Relaxed structures: AgAu7CuSn2

A uniaxial stress strained AgAu7CuSn2 along [100]. Positive strain is tensile. Indices refer to the conventional cell of the ordered crystal (Cm). The atoms and the rest of the lattice relaxed, so that the only stress is the imposed one.

AgAu7CuSn2 (Cm), -0.75% uniaxial strain along [100], relaxed in r2SCAN:
{"group": "Cm", "cell": {"a": 14.525, "b": 4.386, "c": 6.468, "beta": 90.34}, "sites": [["Ag", "2a", 0.0777, 0, 0.5961], ["Au", "2a", 0.024, 0.5, 0.2859], ["Au", "2a", 0.1626, 0, 0.1927], ["Au", "2a", 0.1938, 0.5, 0.4893], ["Au", "2a", 0.3083, 0, 0.525], ["Au", "2a", 0.3442, 0.5, 0.8018], ["Au", "2a", 0.4048, 0.5, 0.3554], ["Au", "2a", 0.4788, 0, 0.7466], ["Cu", "2a", 0.0037, 0, 0.0025], ["Sn", "2a", 0.1534, 0.5, 0.924], ["Sn", "2a", 0.3487, 0, 0.0807]]}

AgAu7CuSn2 (Cm), -0.75% uniaxial strain along [100], relaxed in PBEsol:
{"group": "Cm", "cell": {"a": 14.37, "b": 4.354, "c": 6.397, "beta": 90.14}, "sites": [["Ag", "2a", 0.0792, 0, 0.6013], ["Au", "2a", 0.0234, 0.5, 0.284], ["Au", "2a", 0.161, 0, 0.1979], ["Au", "2a", 0.194, 0.5, 0.486], ["Au", "2a", 0.3074, 0, 0.5259], ["Au", "2a", 0.3454, 0.5, 0.7984], ["Au", "2a", 0.4056, 0.5, 0.3589], ["Au", "2a", 0.4787, 0, 0.7424], ["Cu", "2a", 0.0035, 0, 0.002], ["Sn", "2a", 0.1546, 0.5, 0.9237], ["Sn", "2a", 0.3471, 0, 0.0796]]}

AgAu7CuSn2 (Cm), -0.75% uniaxial strain along [100], relaxed in HSE06:
{"group": "Cm", "cell": {"a": 14.586, "b": 4.428, "c": 6.395, "beta": 90.22}, "sites": [["Ag", "2a", 0.081, 0, 0.6004], ["Au", "2a", 0.0237, 0.5, 0.2855], ["Au", "2a", 0.1634, 0, 0.191], ["Au", "2a", 0.1949, 0.5, 0.4816], ["Au", "2a", 0.3066, 0, 0.5272], ["Au", "2a", 0.3426, 0.5, 0.8038], ["Au", "2a", 0.4054, 0.5, 0.3637], ["Au", "2a", 0.4777, 0, 0.7393], ["Cu", "2a", 0.0029, 0, 0.0039], ["Sn", "2a", 0.1524, 0.5, 0.9227], ["Sn", "2a", 0.3493, 0, 0.0808]]}

AgAu7CuSn2 (Cm), -1.5% uniaxial strain along [100], relaxed in r2SCAN:
{"group": "Cm", "cell": {"a": 14.41, "b": 4.395, "c": 6.505, "beta": 90.02}, "sites": [["Ag", "2a", 0.0772, 0, 0.5957], ["Au", "2a", 0.0239, 0.5, 0.2874], ["Au", "2a", 0.1625, 0, 0.1943], ["Au", "2a", 0.1938, 0.5, 0.4907], ["Au", "2a", 0.3085, 0, 0.525], ["Au", "2a", 0.3444, 0.5, 0.8005], ["Au", "2a", 0.4039, 0.5, 0.3527], ["Au", "2a", 0.4791, 0, 0.7466], ["Cu", "2a", 0.004, 0, 0.0013], ["Sn", "2a", 0.1536, 0.5, 0.9262], ["Sn", "2a", 0.3491, 0, 0.0796]]}

AgAu7CuSn2 (Cm), -1.5% uniaxial strain along [100], relaxed in PBEsol:
{"group": "Cm", "cell": {"a": 14.256, "b": 4.364, "c": 6.433, "beta": 90.16}, "sites": [["Ag", "2a", 0.0787, 0, 0.3992], ["Au", "2a", 0.0232, 0.5, 0.7145], ["Au", "2a", 0.161, 0, 0.8003], ["Au", "2a", 0.194, 0.5, 0.5124], ["Au", "2a", 0.3075, 0, 0.4742], ["Au", "2a", 0.3457, 0.5, 0.2033], ["Au", "2a", 0.4046, 0.5, 0.644], ["Au", "2a", 0.4791, 0, 0.2575], ["Cu", "2a", 0.0039, 0, 0.9989], ["Sn", "2a", 0.1547, 0.5, 0.0738], ["Sn", "2a", 0.3475, 0, 0.9219]]}

AgAu7CuSn2 (Cm), -1.5% uniaxial strain along [100], relaxed in HSE06:
{"group": "Cm", "cell": {"a": 14.47, "b": 4.43, "c": 6.442, "beta": 90.06}, "sites": [["Ag", "2a", 0.0802, 0, 0.4004], ["Au", "2a", 0.0235, 0.5, 0.7137], ["Au", "2a", 0.1633, 0, 0.8066], ["Au", "2a", 0.1946, 0.5, 0.5157], ["Au", "2a", 0.3071, 0, 0.4735], ["Au", "2a", 0.3432, 0.5, 0.1982], ["Au", "2a", 0.4044, 0.5, 0.6395], ["Au", "2a", 0.4782, 0, 0.26], ["Cu", "2a", 0.0033, 0, 0.9968], ["Sn", "2a", 0.153, 0.5, 0.0749], ["Sn", "2a", 0.3494, 0, 0.9208]]}

AgAu7CuSn2 (Cm), -2.25% uniaxial strain along [100], relaxed in r2SCAN (doubtful: two programs disagree under PBEsol):
{"group": "Cm", "cell": {"a": 14.3, "b": 4.403, "c": 6.541, "beta": 90.27}, "sites": [["Ag", "2a", 0.0768, 0, 0.4049], ["Au", "2a", 0.0237, 0.5, 0.7111], ["Au", "2a", 0.1623, 0, 0.8041], ["Au", "2a", 0.1938, 0.5, 0.5079], ["Au", "2a", 0.3087, 0, 0.4751], ["Au", "2a", 0.3446, 0.5, 0.2009], ["Au", "2a", 0.4031, 0.5, 0.6499], ["Au", "2a", 0.4795, 0, 0.2533], ["Cu", "2a", 0.0043, 0, 0.9998], ["Sn", "2a", 0.1537, 0.5, 0.0715], ["Sn", "2a", 0.3494, 0, 0.9215]]}

AgAu7CuSn2 (Cm), -2.25% uniaxial strain along [100], relaxed in PBEsol (doubtful: two programs disagree under PBEsol):
{"group": "Cm", "cell": {"a": 14.148, "b": 4.374, "c": 6.466, "beta": 90.44}, "sites": [["Ag", "2a", 0.0783, 0, 0.3995], ["Au", "2a", 0.0229, 0.5, 0.7132], ["Au", "2a", 0.1608, 0, 0.7985], ["Au", "2a", 0.1938, 0.5, 0.5107], ["Au", "2a", 0.3077, 0, 0.4747], ["Au", "2a", 0.3461, 0.5, 0.205], ["Au", "2a", 0.4038, 0.5, 0.6465], ["Au", "2a", 0.4795, 0, 0.2574], ["Cu", "2a", 0.0042, 0, 0.9998], ["Sn", "2a", 0.1549, 0.5, 0.0714], ["Sn", "2a", 0.3478, 0, 0.9233]]}

AgAu7CuSn2 (Cm), -2.25% uniaxial strain along [100], relaxed in HSE06:
{"group": "Cm", "cell": {"a": 14.36, "b": 4.436, "c": 6.483, "beta": 90.32}, "sites": [["Ag", "2a", 0.0794, 0, 0.401], ["Au", "2a", 0.0232, 0.5, 0.7126], ["Au", "2a", 0.1631, 0, 0.8042], ["Au", "2a", 0.1943, 0.5, 0.5134], ["Au", "2a", 0.3074, 0, 0.4741], ["Au", "2a", 0.3437, 0.5, 0.2002], ["Au", "2a", 0.4035, 0.5, 0.6425], ["Au", "2a", 0.4787, 0, 0.2594], ["Cu", "2a", 0.0037, 0, 0.9976], ["Sn", "2a", 0.1534, 0.5, 0.0724], ["Sn", "2a", 0.3495, 0, 0.9225]]}

AgAu7CuSn2 (Cm), -2.25% uniaxial strain along [100], other dimensions held, relaxed in r2SCAN:
{"group": "Cm", "cell": {"a": 14.306, "b": 4.379, "c": 6.433, "beta": 90.64}, "sites": [["Ag", "2a", 0.0792, 0, 0.5999], ["Au", "2a", 0.0232, 0.5, 0.2843], ["Au", "2a", 0.1626, 0, 0.1944], ["Au", "2a", 0.1937, 0.5, 0.4886], ["Au", "2a", 0.308, 0, 0.5249], ["Au", "2a", 0.3437, 0.5, 0.8018], ["Au", "2a", 0.4044, 0.5, 0.3559], ["Au", "2a", 0.4792, 0, 0.744], ["Cu", "2a", 0.0036, 0, 0.0018], ["Sn", "2a", 0.154, 0.5, 0.9264], ["Sn", "2a", 0.3484, 0, 0.078]]}

AgAu7CuSn2 (Cm), -2.25% uniaxial strain along [100], other dimensions held, relaxed in PBEsol:
{"group": "Cm", "cell": {"a": 14.153, "b": 4.347, "c": 6.363, "beta": 90.39}, "sites": [["Ag", "2a", 0.0805, 0, 0.6045], ["Au", "2a", 0.0226, 0.5, 0.2825], ["Au", "2a", 0.161, 0, 0.1993], ["Au", "2a", 0.1938, 0.5, 0.4858], ["Au", "2a", 0.3072, 0, 0.5261], ["Au", "2a", 0.345, 0.5, 0.7983], ["Au", "2a", 0.405, 0.5, 0.3583], ["Au", "2a", 0.4793, 0, 0.7407], ["Cu", "2a", 0.0035, 0, 0.0013], ["Sn", "2a", 0.1553, 0.5, 0.9263], ["Sn", "2a", 0.3468, 0, 0.0768]]}

AgAu7CuSn2 (Cm), -2.25% uniaxial strain along [100], other dimensions held, relaxed in HSE06:
{"group": "Cm", "cell": {"a": 14.365, "b": 4.431, "c": 6.341, "beta": 90.5}, "sites": [["Ag", "2a", 0.0824, 0, 0.6042], ["Au", "2a", 0.0227, 0.5, 0.2838], ["Au", "2a", 0.1631, 0, 0.1922], ["Au", "2a", 0.1948, 0.5, 0.4804], ["Au", "2a", 0.3064, 0, 0.5279], ["Au", "2a", 0.3424, 0.5, 0.8037], ["Au", "2a", 0.4049, 0.5, 0.3633], ["Au", "2a", 0.4786, 0, 0.738], ["Cu", "2a", 0.0027, 0, 0.0032], ["Sn", "2a", 0.1535, 0.5, 0.9252], ["Sn", "2a", 0.3486, 0, 0.078]]}
